Rh4Ni3Ge (I4/mmm)

The starting structure is a calculated one from the Alexandria database (agm006075970).

The DFT code relaxed the cell in PBEsol, with the DFT code's soft PAW datasets, plane waves to 420 eV, Gaussian smearing of 0.1 eV. A copy was also relaxed with the machine-learned potential PET-OMat-S and r2SCAN.

Computing times, on virtual CPUs of a shared AMD EPYC server
Method | k-points | One run
PBEsol | 10×10×10 | 2.1 min on 1 CPU
r2SCAN | 10×10×10 | 1.9 min on 1 CPU
PET-OMat-S | n/a | under 1 s on 1 CPU
PBEsol+DMFT (w2dynamics) | 10×10×10 | not given
One run is the wall time to compute the 8-atom cell from scratch, at fixed geometry with those k-points, plus any analysis of its bands, orbitals and charges, which differs between methods. DMFT's k-points and times are for primitive cells, which can have fewer atoms, and one run covers its bands and all the iterations of its loop.

The density of states is a broadened average over interpolated bands, and can be 20% or more from the value at the Fermi level itself. Bulk Rh4Ni3Ge was computed with parallel spins. At its relaxed geometry under PBEsol, one antiparallel start ends within 15 meV per magnetic atom, so the true order is left open.

The crystal is tetragonal, I4/mmm (No. 139), with a = 3.814 Å, c = 13.658 Å. Its sites are Ni 2a (0, 0, 0), 4e (0, 0, 0.2480); Ge 2b (0, 0, 1/2); Rh 8g (0, 1/2, 0.1252).

Property | PBEsol | PET-OMat-S | r2SCAN
Formation energy (eV/atom) | −0.110 | −0.103 | n/a
Spin moment per atom (μB) | 0.16 | n/a | 0.61
Volume per atom (Å³) | 12.42 | 12.89 | n/a
Bulk modulus (GPa) | 244 | 209 | n/a
Density of states at E_F (states/eV per atom) | 1.37 | n/a | 1.05
Shear modulus (GPa) | 89 | 81 | n/a
Debye temperature from elasticity (K) | 409 | 392 | n/a
Highest phonon at Γ (cm⁻¹) | 269 | 254 | n/a

It has no band gap in PBEsol, and the states at the Fermi level are mainly Rh d and Ni d. The hybrid HSE06 in a DFT program has no result, as its electronic state failed the program's own checks. The hybrid HSE03 in a DFT program has no result, as its electronic state failed the program's own checks. Dynamical mean-field theory (PBEsol+DMFT in w2dynamics; U = 8.5 eV and J = 0.93 eV on Ni d; U = 4.5 eV and J = 0.67 eV on Rh d) describes the paramagnet at 600 K. Such results depend on U and J. The paramagnet is a Fermi liquid. It has a mass enhancement of 1.5 and no large unscreened d moment.

At 0 K, PBEsol finds no imaginary vibration at the zone centre, though PET-OMat-S finds a vibration that is very soft or unstable.